Relaxed structures: Si4GeC3

Biaxial strain was applied to Si4GeC3 in the (001) plane. Positive strain is tensile. Indices refer to the conventional cell of the ordered crystal (P-43m). The atoms and the rest of the lattice relaxed, so that the only stress is the imposed one.

Si4GeC3 (P-43m), +1% biaxial strain in the (001) plane, relaxed in PBEsol (GPAW):
{"group": "P-42m", "cell": {"a": 4.711, "c": 4.626}, "sites": [["C", "1c", 0, 0, 0.5], ["C", "2e", 0, 0.5, 0], ["Ge", "1b", 0.5, 0.5, 0.5], ["Si", "4n", 0.2264, 0.2264, 0.2265]]}

Si4GeC3 (P-43m), +2% biaxial strain in the (001) plane, relaxed in PBEsol (GPAW):
{"group": "P-42m", "cell": {"a": 4.758, "c": 4.589}, "sites": [["C", "1c", 0, 0, 0.5], ["C", "2e", 0, 0.5, 0], ["Ge", "1b", 0.5, 0.5, 0.5], ["Si", "4n", 0.2266, 0.2266, 0.2268]]}

Si4GeC3 (P-43m), +3% biaxial strain in the (001) plane, relaxed in PBEsol (GPAW):
{"group": "P-42m", "cell": {"a": 4.804, "c": 4.552}, "sites": [["C", "1c", 0, 0, 0.5], ["C", "2e", 0, 0.5, 0], ["Ge", "1b", 0.5, 0.5, 0.5], ["Si", "4n", 0.2268, 0.2268, 0.227]]}

Si4GeC3 (P-43m), +3% biaxial strain in the (001) plane, other dimensions held, relaxed in PBEsol (GPAW):
{"group": "P-42m", "cell": {"a": 4.804, "c": 4.664}, "sites": [["C", "1c", 0, 0, 0.5], ["C", "2e", 0, 0.5, 0], ["Ge", "1b", 0.5, 0.5, 0.5], ["Si", "4n", 0.2272, 0.2272, 0.2274]]}
